CrGeAl2 (I4/mmm)

CrGeAl2 was derived from CrGaAl2 (I4/mmm) by replacing Ga by Ge.

Method
PBEsol: plane-wave DFT (Quantum ESPRESSO), gave the structure
PET-OMat-S: machine-learned potential, relaxed for itself
r2SCAN: meta-GGA DFT (GPAW), relaxed for itself
BEEF-vdW: plane-wave DFT (VASP), relaxed for itself

Computing times, on virtual CPUs of a shared Intel Xeon server
Method | k-points | One run
PBEsol (Quantum ESPRESSO) | 9×9×4 | 1.9 min on 6 CPUs
BEEF-vdW (VASP) | 9×9×4 | not given
r2SCAN (GPAW) | 9×9×4 | not given
PET-OMat-S | n/a | under 1 s on 1 CPU
PBEsol+DMFT (w2dynamics) | 16×16×16 | not given
One run is the wall time to compute the 8-atom cell from scratch, at fixed geometry with those k-points, plus any analysis of its bands, orbitals and charges, which differs between methods. DMFT's k-points and times are for primitive cells, which can have fewer atoms, and one run covers its bands and all the iterations of its loop.

BEEF-vdW is a GGA with nonlocal correlation for dispersion forces, fitted with surface chemistry in mind. The density of states is a broadened average over interpolated bands, and can be 20% or more from the value at the Fermi level itself. Bulk CrGeAl2 was computed with one antiparallel order, which can lower its symmetry. At its relaxed geometry under PBEsol, the parallel order ends within 15 meV per magnetic atom, so the true order is left open.

Structure
data_CrGeAl2
_symmetry_space_group_name_H-M 'I4/mmm'
_symmetry_Int_Tables_number 139
_cell_length_a 3.752
_cell_length_b 3.752
_cell_length_c 8.122
_cell_angle_alpha 90
_cell_angle_beta 90
_cell_angle_gamma 90
loop_
_atom_site_label
_atom_site_fract_x
_atom_site_fract_y
_atom_site_fract_z
Al1 0 0.5 0.25
Cr1 0 0 0
Ge1 0 0 0.5

Properties
Property | Method and value
Formation energy (eV/atom) | PBEsol gives −0.013, PET-OMat-S gives 0.004, r2SCAN gives −0.030, BEEF-vdW gives 0.004
Volume per atom (Å³) | PBEsol gives 14.29, PET-OMat-S gives 14.68, r2SCAN gives 15.03, BEEF-vdW gives 14.81
Bulk modulus (GPa) | PET-OMat-S gives 105
Density of states within 0.4 eV of E_F (states/eV per atom) | PBEsol gives 0.56, r2SCAN gives 0.39, BEEF-vdW gives 0.52

It has no band gap in PBEsol. Dynamical mean-field theory (PBEsol+DMFT in w2dynamics; U = 4.5 eV and J = 0.7 eV on Cr d) describes the paramagnet at 600 K. Such results depend on U and J. The paramagnet is a bad metal, in which d electrons of Cr scatter too strongly to form quasiparticles, so it has no mass enhancement. It has unscreened d moments of up to 1.8 μB.

Stability
At 0 K, PET-OMat-S finds no imaginary vibration in a supercell of 32 atoms.